La3Y3Au4Zn2 (I4/mmm)

La3Y3Au4Zn2 was derived from Y3Au2Zn (P4/mmm) by replacing 50% of the Y by La in an ordered pattern.

Method
We optimised the atoms and lattice with plane-wave r2SCAN in our DFT code, keeping the symmetry. For comparison we relaxed it with the hybrid HSE06 (our DFT code) and PBEsol (our DFT code).

Computing times, on virtual CPUs of a shared AMD EPYC server
Method | k-points | One run
r2SCAN (our DFT code) | 6×6×6 | 1.7 min on 1 CPU
PBEsol (our DFT code) | 6×6×6 | 52 s on 1 CPU
TASK (VASP) | 6×6×6 | not given
r2SCAN+SOC (our DFT code) | 6×6×6 | 51 s on 4 CPUs
HSE06 (our DFT code) | 6×6×6 | 53 s on 12 CPUs
One run is the wall time to compute the 12-atom cell from scratch, at fixed geometry with those k-points, plus any analysis of its bands, orbitals and charges, which differs between methods.

HSE06 tends to make a metal's bands too wide and its moments too large, so a GGA is often nearer to measurement. The density of states is a broadened average over interpolated bands, and can be 20% or more from the value at the Fermi level itself.

Properties
Formation energy (eV/atom): r2SCAN gives −0.694, HSE06 gives −0.672, PBEsol gives −0.622
Volume per atom (Å³): r2SCAN gives 24.87, HSE06 gives 25.17, PBEsol gives 23.92
Bulk modulus (GPa): PBEsol gives 74
Density of states within 0.4 eV of E_F (states/eV per atom): r2SCAN gives 0.71, HSE06 gives 0.59, PBEsol gives 0.81
Shear modulus (GPa): PBEsol gives 25
Debye temperature from elasticity (K): PBEsol gives 191

It has no band gap in r2SCAN. It has none in HSE06 either.

Stability
At 0 K, r2SCAN finds no imaginary vibration at the zone centre. Its r2SCAN energy of mixing from Y3Au2Zn and La3Au2Zn in the P4/mmm structure is +25 meV/atom.

Structure
data_La3Y3Au4Zn2
_symmetry_space_group_name_H-M 'I4/mmm'
_symmetry_Int_Tables_number 139
_cell_length_a 5.214
_cell_length_b 5.214
_cell_length_c 21.954
_cell_angle_alpha 90
_cell_angle_beta 90
_cell_angle_gamma 90
loop_
_atom_site_label
_atom_site_fract_x
_atom_site_fract_y
_atom_site_fract_z
Zn1 0 0.5 0.25
La1 0 0 0
Y1 0 0 0.5
Y2 0 0 0.1639
La2 0 0 0.3291
Au1 0 0.5 0.0853